Relaxed structures: MgSe

Biaxial strain was applied to MgSe in the (0001) plane. Positive strain is tensile. The atoms and the rest of the lattice relaxed, so that the only stress is the imposed one.

MgSe (P63mc), relaxed in PBEsol+D3(BJ) (VASP):
{"group": "P6_3mc", "cell": {"a": 4.176, "c": 6.701}, "sites": [["Mg", "2b", "1/3", "2/3", 0.999], ["Se", "2b", "1/3", "2/3", 0.3794]]}

MgSe (P63mc), relaxed in r2SCAN+D3(BJ)-ATM (our DFT code):
{"group": "P6_3mc", "cell": {"a": 4.204, "c": 6.783}, "sites": [["Mg", "2b", "1/3", "2/3", 0.9998], ["Se", "2b", "1/3", "2/3", 0.3786]]}

MgSe (P63mc), -1% biaxial strain in the (0001) plane, relaxed in r2SCAN (our DFT code):
{"group": "P6_3mc", "cell": {"a": 4.18, "c": 6.874}, "sites": [["Mg", "2b", "1/3", "2/3", 0.0018], ["Se", "2b", "1/3", "2/3", 0.3766]]}

MgSe (P63mc), -1% biaxial strain in the (0001) plane, relaxed in PBEsol+D3(BJ) (VASP):
{"group": "P6_3mc", "cell": {"a": 4.134, "c": 6.776}, "sites": [["Mg", "2b", "1/3", "2/3", 0.0015], ["Se", "2b", "1/3", "2/3", 0.3769]]}

MgSe (P63mc), -1% biaxial strain in the (0001) plane, relaxed in r2SCAN+D3(BJ)-ATM (our DFT code):
{"group": "P6_3mc", "cell": {"a": 4.162, "c": 6.846}, "sites": [["Mg", "2b", "1/3", "2/3", 0.0018], ["Se", "2b", "1/3", "2/3", 0.3766]]}

MgSe (P63mc), -1% biaxial strain in the (0001) plane, relaxed in LDA (CP2K):
{"group": "P6_3mc", "cell": {"a": 4.157, "c": 6.842}, "sites": [["Mg", "2b", "1/3", "2/3", 0.0015], ["Se", "2b", "1/3", "2/3", 0.3769]]}

MgSe (P63mc), +1% biaxial strain in the (0001) plane, relaxed in r2SCAN (our DFT code):
{"group": "P6_3mc", "cell": {"a": 4.265, "c": 6.751}, "sites": [["Mg", "2b", "1/3", "2/3", 0.9978], ["Se", "2b", "1/3", "2/3", 0.3806]]}

MgSe (P63mc), +1% biaxial strain in the (0001) plane, relaxed in PBEsol+D3(BJ) (VASP):
{"group": "P6_3mc", "cell": {"a": 4.218, "c": 6.621}, "sites": [["Mg", "2b", "1/3", "2/3", 0.9964], ["Se", "2b", "1/3", "2/3", 0.382]]}

MgSe (P63mc), +1% biaxial strain in the (0001) plane, relaxed in r2SCAN+D3(BJ)-ATM (our DFT code):
{"group": "P6_3mc", "cell": {"a": 4.246, "c": 6.718}, "sites": [["Mg", "2b", "1/3", "2/3", 0.9977], ["Se", "2b", "1/3", "2/3", 0.3807]]}

MgSe (P63mc), +1% biaxial strain in the (0001) plane, relaxed in LDA (CP2K):
{"group": "P6_3mc", "cell": {"a": 4.241, "c": 6.736}, "sites": [["Mg", "2b", "1/3", "2/3", 0.9987], ["Se", "2b", "1/3", "2/3", 0.3797]]}

MgSe (P63mc), +2% biaxial strain in the (0001) plane, relaxed in r2SCAN (our DFT code):
{"group": "P6_3mc", "cell": {"a": 4.307, "c": 6.686}, "sites": [["Mg", "2b", "1/3", "2/3", 0.9957], ["Se", "2b", "1/3", "2/3", 0.3827]]}

MgSe (P63mc), +2% biaxial strain in the (0001) plane, relaxed in PBEsol+D3(BJ) (VASP):
{"group": "P6_3mc", "cell": {"a": 4.26, "c": 6.531}, "sites": [["Mg", "2b", "1/3", "2/3", 0.9934], ["Se", "2b", "1/3", "2/3", 0.385]]}

MgSe (P63mc), +2% biaxial strain in the (0001) plane, relaxed in r2SCAN+D3(BJ)-ATM (our DFT code):
{"group": "P6_3mc", "cell": {"a": 4.288, "c": 6.651}, "sites": [["Mg", "2b", "1/3", "2/3", 0.9955], ["Se", "2b", "1/3", "2/3", 0.3829]]}

MgSe (P63mc), +2% biaxial strain in the (0001) plane, relaxed in LDA (CP2K):
{"group": "P6_3mc", "cell": {"a": 4.283, "c": 6.643}, "sites": [["Mg", "2b", "1/3", "2/3", 0.9952], ["Se", "2b", "1/3", "2/3", 0.3832]]}

MgSe (P63mc), +2% biaxial strain in the (0001) plane, other dimensions held, relaxed in r2SCAN (our DFT code):
{"group": "P6_3mc", "cell": {"a": 4.307, "c": 6.813}, "sites": [["Mg", "2b", "1/3", "2/3", 0.9979], ["Se", "2b", "1/3", "2/3", 0.3805]]}

MgSe (P63mc), +2% biaxial strain in the (0001) plane, other dimensions held, relaxed in PBEsol+D3(BJ) (VASP):
{"group": "P6_3mc", "cell": {"a": 4.26, "c": 6.701}, "sites": [["Mg", "2b", "1/3", "2/3", 0.9969], ["Se", "2b", "1/3", "2/3", 0.3815]]}

MgSe (P63mc), +2% biaxial strain in the (0001) plane, other dimensions held, relaxed in r2SCAN+D3(BJ)-ATM (our DFT code):
{"group": "P6_3mc", "cell": {"a": 4.288, "c": 6.783}, "sites": [["Mg", "2b", "1/3", "2/3", 0.9978], ["Se", "2b", "1/3", "2/3", 0.3806]]}

MgSe (P63mc), +2% biaxial strain in the (0001) plane, other dimensions held, relaxed in LDA (CP2K):
{"group": "P6_3mc", "cell": {"a": 4.283, "c": 6.789}, "sites": [["Mg", "2b", "1/3", "2/3", 0.9986], ["Se", "2b", "1/3", "2/3", 0.3798]]}
